Crystal record: Ga2BiBr (R3m)

Ga2BiBr was modelled from Ga2PCl (R3m; itself made from GaS by substitution) by replacing Cl by Br, then replacing P by Bi.

We optimised the atoms and lattice with plane-wave rev-vdW-DF2 in VASP, keeping the symmetry. We then ran the hybrid PBE0@PBE (GPAW) and GLLB-SC (GPAW) on the result.

Computing times, on virtual CPUs of a shared server
Method | k-points | One run
rev-vdW-DF2 (VASP) | 8×8×8 | not given
GLLB-SC (GPAW) | 8×8×8 | 94 s on 2 CPUs
PBE0@PBE (GPAW) | 5×5×5 | 7 min on 2 CPUs
One run is the wall time to compute the 4-atom cell from scratch, at fixed geometry with those k-points, plus any analysis of its bands, orbitals and charges, which differs between methods.

A machine-learned potential finds that this structure, once disturbed, distorts and gains at least 44 meV per atom. Spin-orbit coupling is left out of the properties listed below, though the crystal holds Bi. The formation energy's elemental references include the Br2 molecule. In rev-vdW-DF2, the conduction edge lies off the points of symmetry and was only roughly located, which at times puts the electron mass 10% or more off. In rev-vdW-DF2, the valence edge lies off the points of symmetry and was only roughly located, which at times puts the hole mass 10% or more off.

The crystal is trigonal (R3m). Its primitive cell in extended XYZ format, in Å:
4
Lattice="2.2339 3.8692 0 -2.2339 3.8692 0 0 -2.5795 7.7383" pbc="T T T"
Bi 0 5.159 2.208
Br 0 0 5.387
Ga 0 5.159 6.52
Ga 0 0 1.361

Property | Method and value
Band gap (eV) | rev-vdW-DF2 gives 0.55, PBE0@PBE gives 1.59, GLLB-SC gives 0.98
Formation energy (eV/atom) | rev-vdW-DF2 gives −0.217
Volume per atom (Å³) | rev-vdW-DF2 gives 33.44
Harmonic-mean electron mass (m_e) | rev-vdW-DF2 gives 0.068, GLLB-SC gives 0.087
Harmonic-mean hole mass (m_e) | rev-vdW-DF2 gives 0.14

In rev-vdW-DF2 the gap is direct; the valence edge is mainly Bi p and Ga p; the conduction edge is mainly Ga s and Bi p. LDA in the program GPAW has no result, as it relaxes the crystal to another structure.